Relaxed structures: MnCoPtNi

Films of MnCoPtNi with (110) faces were cut to different thicknesses. Each has the bulk's composition, and bare surfaces. Indices refer to the conventional cell of the ordered crystal (Pmm2). The in-plane lattice was held at the bulk's, and all atoms relaxed.

The (110) surface of MnCoPtNi (Pmm2), 4.3 Å film, spin-polarized, relaxed in PBEsol (VASP):
8
Lattice="5.186 0 0 0 4.4488 0 0 0 15.1269" pbc="T T F"
Mn 5.144 2.914 6.416
Pt 1.294 0.712 6.487
Ni 3.857 0.666 6.588
Co 2.67 2.855 6.616
Co 2.67 1.325 8.511
Ni 3.857 3.514 8.539
Pt 1.294 3.468 8.64
Mn 5.144 1.266 8.711

The (110) surface of MnCoPtNi (Pmm2), 6.4 Å film, spin-polarized, relaxed in PBEsol (VASP):
12
Lattice="5.186 0 0 0 4.4488 0 0 0 17.2539" pbc="T T F"
Mn 5.146 2.901 6.348
Pt 1.321 0.695 6.491
Ni 3.856 0.646 6.605
Co 2.689 2.831 6.63
Co 2.659 1.304 8.627
Mn 5.104 1.304 8.627
Pt 1.261 3.528 8.627
Ni 3.848 3.528 8.627
Ni 3.856 1.962 10.649
Co 2.689 4.226 10.624
Pt 1.321 1.913 10.763
Mn 5.146 4.156 10.906

The (110) surface of MnCoPtNi (Pmm2), 8.5 Å film, spin-polarized, relaxed in PBEsol (VASP):
16
Lattice="5.186 0 0 0 4.4488 0 0 0 19.3808" pbc="T T F"
Mn 5.156 2.893 6.352
Pt 1.332 0.673 6.483
Ni 3.863 0.621 6.608
Co 2.7 2.805 6.65
Co 2.661 1.31 8.614
Mn 5.099 1.308 8.586
Pt 1.279 3.53 8.632
Ni 3.842 3.527 8.662
Pt 1.279 1.954 10.749
Ni 3.842 1.957 10.719
Co 2.661 4.175 10.767
Mn 5.099 4.177 10.795
Co 2.7 2.679 12.731
Ni 3.863 0.414 12.773
Pt 1.332 0.363 12.898
Mn 5.156 2.591 13.029
